Computed properties of InGe2TaO6 (Fm-3m)

This crystal was modelled from ScGe2TaO6 (Fm-3m; itself made from ScPb2TaO6 by substitution) by replacing Sc by Al, then replacing Al by In.

Method
LDA: plane-wave DFT (VASP), gave the structure
MACE-MPA-0: machine-learned potential, relaxed for itself

Computing times, on virtual CPUs of a shared server
Method | k-points | One run
LDA (VASP) | 6×6×6 | 64 s on 1 CPU
MACE-MPA-0 | n/a | under 1 s on 1 CPU
One run is the wall time to compute the 10-atom cell from scratch, at fixed geometry with those k-points, plus any analysis of its bands, orbitals and charges, which differs between methods.

A machine-learned potential finds that this structure, once disturbed, distorts and gains at least 349 meV per atom.

Properties
Property | Method and value
Band gap (eV) | LDA gives 1.61
Formation energy (eV/atom) | LDA gives −1.749, MACE-MPA-0 gives −1.589
Volume per atom (Å³) | LDA gives 12.86, MACE-MPA-0 gives 13.65
Harmonic-mean electron mass (m_e) | LDA gives 0.292

In LDA the gap is nearly direct; the valence edge is mainly O p; the conduction edge is mainly Ge p.

Stability
At 0 K, MACE-MPA-0 finds it unstable, with imaginary vibration at the zone centre (down to 248i cm⁻¹).

Structure
The crystal is cubic (Fm-3m). Its primitive cell in extended XYZ format, in Å:
10
Lattice="0 4.0065 4.0065 4.0065 0 4.0065 4.0065 4.0065 0" pbc="T T T"
O 4.006 4.006 2.061
O 4.006 4.006 5.952
O 4.006 5.952 4.006
O 4.006 2.061 4.006
O 5.952 4.006 4.006
O 2.061 4.006 4.006
In 0 0 0
Ge 2.003 2.003 2.003
Ge 6.01 6.01 6.01
Ta 4.006 4.006 4.006

Ta has 6 O at 1.95 Å; In has 6 O at 2.06 Å.